Relaxed structures: SnS2

In SnS2, one Sn atom in 18 was replaced by Cd or Te. All runs used one cell of 54 atoms, in which the atoms and the lattice relaxed.

SnS2 (P63mc), relaxed in BEEF-vdW (VASP):
{"group": "P6_3mc", "cell": {"a": 3.72, "c": 12.801}, "sites": [["S", "2a", 0, 0, 0.1153], ["S", "2b", "1/3", "2/3", 0.3847], ["Sn", "2b", "1/3", "2/3", 0]]}

SnS2 (P63mc), relaxed in LDA (CP2K):
{"group": "P6_3mc", "cell": {"a": 3.634, "c": 11.309}, "sites": [["S", "2a", 0, 0, 0.3707], ["S", "2b", "1/3", "2/3", 0.6291], ["Sn", "2b", "1/3", "2/3", 0.0002]]}

Cd substituting for Sn in SnS2 (P63mc), 1 in 18, spin-polarized, relaxed in r2SCAN+D3(BJ) (our DFT code):
{"group": "P3m1", "cell": {"a": 10.995, "c": 11.836}, "sites": [["Cd", "1a", 0, 0, 0.0004], ["S", "1a", 0, 0, 0.6238], ["S", "1b", "1/3", "2/3", 0.6225], ["S", "1c", "2/3", "1/3", 0.6233], ["S", "3d", 0.1116, 0.5558, 0.1227], ["S", "3d", 0.114, 0.2281, 0.1237], ["S", "3d", 0.222, 0.4439, 0.3767], ["S", "3d", 0.2222, 0.1111, 0.3769], ["S", "3d", 0.2224, 0.4449, 0.8757], ["S", "3d", 0.2275, 0.1138, 0.8763], ["S", "3d", 0.4447, 0.2224, 0.1239], ["S", "3d", 0.5556, 0.1111, 0.3769], ["S", "3d", 0.5558, 0.1116, 0.877], ["S", "6e", 0.3332, 0, 0.6234], ["Sn", "1b", "1/3", "2/3", 0.9984], ["Sn", "1c", "2/3", "1/3", 0.0016], ["Sn", "3d", 0.1107, 0.5553, 0.4998], ["Sn", "3d", 0.1109, 0.2218, 0.5003], ["Sn", "3d", 0.4444, 0.2222, 0.5002], ["Sn", "6e", 0.3333, 0, 0.9999]]}

Cd substituting for Sn in SnS2 (P63mc), 1 in 18, spin-polarized, relaxed in rVV10 (our DFT code):
{"group": "P3m1", "cell": {"a": 11.255, "c": 11.555}, "sites": [["Cd", "1a", 0, 0, 0.0004], ["S", "1a", 0, 0, 0.6289], ["S", "1b", "1/3", "2/3", 0.6285], ["S", "1c", "2/3", "1/3", 0.6289], ["S", "3d", 0.1116, 0.5558, 0.127], ["S", "3d", 0.1147, 0.2294, 0.1285], ["S", "3d", 0.2221, 0.4441, 0.3717], ["S", "3d", 0.2223, 0.1111, 0.3713], ["S", "3d", 0.2225, 0.445, 0.8698], ["S", "3d", 0.229, 0.1145, 0.8706], ["S", "3d", 0.4449, 0.2224, 0.1291], ["S", "3d", 0.5555, 0.111, 0.372], ["S", "3d", 0.5557, 0.1114, 0.8722], ["S", "6e", 0.333, 0.0001, 0.6289], ["Sn", "1b", "1/3", "2/3", 0.9978], ["Sn", "1c", "2/3", "1/3", 0.0017], ["Sn", "3d", 0.1108, 0.5554, 0.5007], ["Sn", "3d", 0.1109, 0.2217, 0.5002], ["Sn", "3d", 0.4446, 0.2223, 0.5006], ["Sn", "6e", 0.3325, 0.0001, 0.9998]]}

Cd substituting for Sn in SnS2 (P63mc), 1 in 18, spin-polarized, relaxed in BEEF-vdW (VASP):
{"group": "P3m1", "cell": {"a": 11.176, "c": 12.768}, "sites": [["Cd", "1a", 0, 0, 0.0004], ["S", "1a", 0, 0, 0.6157], ["S", "1b", "1/3", "2/3", 0.6151], ["S", "1c", "2/3", "1/3", 0.6153], ["S", "3d", 0.1117, 0.5559, 0.1153], ["S", "3d", 0.1147, 0.2294, 0.1162], ["S", "3d", 0.2221, 0.4442, 0.3844], ["S", "3d", 0.2221, 0.1111, 0.3844], ["S", "3d", 0.2224, 0.4448, 0.8836], ["S", "3d", 0.2291, 0.1146, 0.884], ["S", "3d", 0.4448, 0.2224, 0.1165], ["S", "3d", 0.5555, 0.1111, 0.3844], ["S", "3d", 0.5559, 0.1117, 0.8848], ["S", "6e", 0.3333, 0, 0.6154], ["Sn", "1b", "1/3", "2/3", 0.9982], ["Sn", "1c", "2/3", "1/3", 0.002], ["Sn", "3d", 0.1109, 0.5555, 0.4998], ["Sn", "3d", 0.111, 0.2221, 0.5], ["Sn", "3d", 0.4444, 0.2222, 0.4999], ["Sn", "6e", 0.3336, 0, 0.0001]]}

Cd substituting for Sn in SnS2 (P63mc), 1 in 18, spin-polarized, relaxed in r2SCAN+rVV10 (our DFT code):
{"group": "P3m1", "cell": {"a": 11.0, "c": 11.857}, "sites": [["Cd", "1a", 0, 0, 0.0003], ["S", "1a", 0, 0, 0.6238], ["S", "1b", "1/3", "2/3", 0.6225], ["S", "1c", "2/3", "1/3", 0.6233], ["S", "3d", 0.1115, 0.5558, 0.1228], ["S", "3d", 0.114, 0.228, 0.1236], ["S", "3d", 0.222, 0.4439, 0.3767], ["S", "3d", 0.2222, 0.1111, 0.3769], ["S", "3d", 0.2225, 0.4449, 0.8757], ["S", "3d", 0.2275, 0.1137, 0.8762], ["S", "3d", 0.4447, 0.2224, 0.1239], ["S", "3d", 0.5556, 0.1111, 0.3769], ["S", "3d", 0.5558, 0.1116, 0.877], ["S", "6e", 0.3332, 0, 0.6235], ["Sn", "1b", "1/3", "2/3", 0.9985], ["Sn", "1c", "2/3", "1/3", 0.0015], ["Sn", "3d", 0.1107, 0.5553, 0.4999], ["Sn", "3d", 0.1109, 0.2218, 0.5003], ["Sn", "3d", 0.4444, 0.2222, 0.5003], ["Sn", "6e", 0.3332, 0, 0.9998]]}

Cd substituting for Sn in SnS2 (P63mc), 1 in 18, spin-polarized, relaxed in HSE06+D3(BJ) (our DFT code):
{"group": "P3m1", "cell": {"a": 10.884, "c": 11.45}, "sites": [["Cd", "1a", 0, 0, 0.0009], ["S", "1a", 0, 0, 0.627], ["S", "1b", "1/3", "2/3", 0.6258], ["S", "1c", "2/3", "1/3", 0.6266], ["S", "3d", 0.1114, 0.5557, 0.1263], ["S", "3d", 0.1138, 0.2277, 0.1272], ["S", "3d", 0.2219, 0.4439, 0.3733], ["S", "3d", 0.2222, 0.1111, 0.3735], ["S", "3d", 0.2224, 0.4449, 0.8725], ["S", "3d", 0.2266, 0.1133, 0.8729], ["S", "3d", 0.4446, 0.2223, 0.127], ["S", "3d", 0.5555, 0.111, 0.3736], ["S", "3d", 0.5558, 0.1115, 0.8734], ["S", "6e", 0.3331, 0.0001, 0.6268], ["Sn", "1b", "1/3", "2/3", 0.9989], ["Sn", "1c", "2/3", "1/3", 0.0012], ["Sn", "3d", 0.1108, 0.5554, 0.5], ["Sn", "3d", 0.1109, 0.2218, 0.5003], ["Sn", "3d", 0.4444, 0.2222, 0.5002], ["Sn", "6e", 0, 0.3335, 0.9998]]}

Cd substituting for Sn in SnS2 (P63mc), 1 in 18, spin-polarized, relaxed in LDA (CP2K):
{"group": "P3m1", "cell": {"a": 10.94, "c": 11.081}, "sites": [["Cd", "1a", 0, 0, 0.9995], ["S", "1a", 0, 0, 0.632], ["S", "1b", "1/3", "2/3", 0.6321], ["S", "1c", "2/3", "1/3", 0.6323], ["S", "3d", 0.1113, 0.5556, 0.129], ["S", "3d", 0.1147, 0.2295, 0.131], ["S", "3d", 0.2221, 0.4443, 0.3691], ["S", "3d", 0.2225, 0.1112, 0.3688], ["S", "3d", 0.2226, 0.4452, 0.8666], ["S", "3d", 0.2295, 0.1148, 0.8668], ["S", "3d", 0.445, 0.2225, 0.1314], ["S", "3d", 0.5555, 0.1111, 0.8692], ["S", "3d", 0.5556, 0.1112, 0.3696], ["S", "6e", 0.333, 0, 0.6322], ["Sn", "1b", "1/3", "2/3", 0.9979], ["Sn", "1c", "2/3", "1/3", 0.0012], ["Sn", "3d", 0.1108, 0.2217, 0.5007], ["Sn", "3d", 0.111, 0.5555, 0.5012], ["Sn", "3d", 0.4445, 0.2222, 0.5013], ["Sn", "6e", 0.332, 0.0001, 0.9995]]}

Te substituting for Sn in SnS2 (P63mc), 1 in 18, relaxed in r2SCAN+D3(BJ) (our DFT code):
{"group": "P3m1", "cell": {"a": 11.003, "c": 11.923}, "sites": [["S", "1a", 0, 0, 0.6222], ["S", "1b", "1/3", "2/3", 0.6229], ["S", "1c", "2/3", "1/3", 0.6226], ["S", "3d", 0.1111, 0.5555, 0.1223], ["S", "3d", 0.1151, 0.2301, 0.1252], ["S", "3d", 0.2223, 0.1111, 0.3776], ["S", "3d", 0.2223, 0.4446, 0.8773], ["S", "3d", 0.2223, 0.4447, 0.378], ["S", "3d", 0.2306, 0.1153, 0.8745], ["S", "3d", 0.4447, 0.2223, 0.1223], ["S", "3d", 0.5555, 0.111, 0.8773], ["S", "3d", 0.5555, 0.111, 0.3779], ["S", "6e", 0.3332, 0, 0.6225], ["Sn", "1b", "1/3", "2/3", 0.9994], ["Sn", "1c", "2/3", "1/3", 0.0002], ["Sn", "3d", 0.1111, 0.2222, 0.5], ["Sn", "3d", 0.1112, 0.5556, 0.5005], ["Sn", "3d", 0.4445, 0.2223, 0.5002], ["Sn", "6e", 0.3345, 0.0001, 0.9998], ["Te", "1a", 0, 0, 0]]}

Te substituting for Sn in SnS2 (P63mc), 1 in 18, relaxed in rVV10 (our DFT code):
{"group": "P3m1", "cell": {"a": 11.244, "c": 11.73}, "sites": [["S", "1a", 0, 0, 0.6265], ["S", "1b", "1/3", "2/3", 0.6276], ["S", "1c", "2/3", "1/3", 0.6271], ["S", "3d", 0.1112, 0.5556, 0.1266], ["S", "3d", 0.1148, 0.2296, 0.1297], ["S", "3d", 0.2222, 0.4445, 0.8726], ["S", "3d", 0.2224, 0.1112, 0.3731], ["S", "3d", 0.2224, 0.4448, 0.3735], ["S", "3d", 0.2305, 0.1152, 0.87], ["S", "3d", 0.4446, 0.2223, 0.1268], ["S", "3d", 0.5555, 0.111, 0.3735], ["S", "3d", 0.5555, 0.1111, 0.8728], ["S", "6e", 0.3332, 0, 0.6269], ["Sn", "1b", "1/3", "2/3", 0.9991], ["Sn", "1c", "2/3", "1/3", 0.0005], ["Sn", "3d", 0.1111, 0.2222, 0.5001], ["Sn", "3d", 0.1112, 0.5556, 0.5007], ["Sn", "3d", 0.4445, 0.2223, 0.5003], ["Sn", "6e", 0.3346, 0.0001, 0.9998], ["Te", "1a", 0, 0, 0.0002]]}

Te substituting for Sn in SnS2 (P63mc), 1 in 18, relaxed in BEEF-vdW (VASP):
{"group": "P3m1", "cell": {"a": 11.181, "c": 12.811}, "sites": [["S", "1a", 0, 0, 0.6151], ["S", "1b", "1/3", "2/3", 0.6154], ["S", "1c", "2/3", "1/3", 0.6152], ["S", "3d", 0.1111, 0.5555, 0.1151], ["S", "3d", 0.1149, 0.2298, 0.1176], ["S", "3d", 0.2222, 0.1111, 0.3849], ["S", "3d", 0.2223, 0.4446, 0.3851], ["S", "3d", 0.2223, 0.4446, 0.8846], ["S", "3d", 0.2299, 0.1149, 0.8822], ["S", "3d", 0.4446, 0.2223, 0.1151], ["S", "3d", 0.5555, 0.111, 0.385], ["S", "3d", 0.5555, 0.1111, 0.8846], ["S", "6e", 0.3333, 0, 0.6152], ["Sn", "1b", "1/3", "2/3", 0.9994], ["Sn", "1c", "2/3", "1/3", 0.0003], ["Sn", "3d", 0.1111, 0.2222, 0.5001], ["Sn", "3d", 0.1112, 0.5556, 0.5003], ["Sn", "3d", 0.4445, 0.2222, 0.5001], ["Sn", "6e", 0.3345, 0, 0.9999], ["Te", "1a", 0, 0, 0]]}

Te substituting for Sn in SnS2 (P63mc), 1 in 18, relaxed in r2SCAN+rVV10 (our DFT code):
{"group": "P3m1", "cell": {"a": 11.008, "c": 11.945}, "sites": [["S", "1a", 0, 0, 0.6222], ["S", "1b", "1/3", "2/3", 0.6229], ["S", "1c", "2/3", "1/3", 0.6226], ["S", "3d", 0.1111, 0.5555, 0.1223], ["S", "3d", 0.1151, 0.2301, 0.1253], ["S", "3d", 0.2223, 0.4446, 0.8773], ["S", "3d", 0.2223, 0.1112, 0.3777], ["S", "3d", 0.2223, 0.4447, 0.378], ["S", "3d", 0.2306, 0.1153, 0.8744], ["S", "3d", 0.4447, 0.2224, 0.1222], ["S", "3d", 0.5555, 0.111, 0.8772], ["S", "3d", 0.5555, 0.111, 0.378], ["S", "6e", 0.3332, 0, 0.6225], ["Sn", "1b", "1/3", "2/3", 0.9994], ["Sn", "1c", "2/3", "1/3", 0.0001], ["Sn", "3d", 0.1111, 0.2222, 0.5], ["Sn", "3d", 0.1112, 0.5556, 0.5005], ["Sn", "3d", 0.4445, 0.2223, 0.5002], ["Sn", "6e", 0.3345, 0.0001, 0.9998], ["Te", "1a", 0, 0, 0]]}

Te substituting for Sn in SnS2 (P63mc), 1 in 18, relaxed in HSE06+D3(BJ) (our DFT code):
{"group": "P3m1", "cell": {"a": 10.89, "c": 11.51}, "sites": [["S", "1a", 0, 0, 0.6257], ["S", "1b", "1/3", "2/3", 0.6265], ["S", "1c", "2/3", "1/3", 0.626], ["S", "3d", 0.1111, 0.5555, 0.1259], ["S", "3d", 0.1148, 0.2296, 0.1289], ["S", "3d", 0.2223, 0.4445, 0.8739], ["S", "3d", 0.2223, 0.1112, 0.374], ["S", "3d", 0.2224, 0.4448, 0.3744], ["S", "3d", 0.2302, 0.1151, 0.871], ["S", "3d", 0.4447, 0.2223, 0.1258], ["S", "3d", 0.5555, 0.111, 0.3743], ["S", "3d", 0.5555, 0.111, 0.8737], ["S", "6e", 0.3332, 0, 0.626], ["Sn", "1b", "1/3", "2/3", 0.9996], ["Sn", "1c", "2/3", "1/3", 0], ["Sn", "3d", 0.1111, 0.2222, 0.5], ["Sn", "3d", 0.1112, 0.5556, 0.5005], ["Sn", "3d", 0.4445, 0.2223, 0.5001], ["Sn", "6e", 0.3344, 0.0001, 0.9998], ["Te", "1a", 0, 0, 0.0004]]}

Te substituting for Sn in SnS2 (P63mc), 1 in 18, relaxed in LDA (CP2K):
{"group": "P3m1", "cell": {"a": 10.923, "c": 11.314}, "sites": [["S", "1a", 0, 0, 0.6285], ["S", "1b", "1/3", "2/3", 0.6299], ["S", "1c", "2/3", "1/3", 0.6295], ["S", "3d", 0.1111, 0.5556, 0.1286], ["S", "3d", 0.1155, 0.231, 0.1321], ["S", "3d", 0.2223, 0.4445, 0.8703], ["S", "3d", 0.2224, 0.4448, 0.3715], ["S", "3d", 0.2225, 0.1112, 0.371], ["S", "3d", 0.2322, 0.1161, 0.8672], ["S", "3d", 0.4447, 0.2223, 0.1286], ["S", "3d", 0.5554, 0.1109, 0.8704], ["S", "3d", 0.5555, 0.1111, 0.3716], ["S", "6e", 0, 0.3331, 0.6292], ["Sn", "1b", "1/3", "2/3", 0.9991], ["Sn", "1c", "2/3", "1/3", 0.0001], ["Sn", "3d", 0.1111, 0.2222, 0.5002], ["Sn", "3d", 0.1112, 0.5556, 0.5009], ["Sn", "3d", 0.4446, 0.2223, 0.5006], ["Sn", "6e", 0.3347, 0.0001, 0.9997], ["Te", "1a", 0, 0, 0.9998]]}
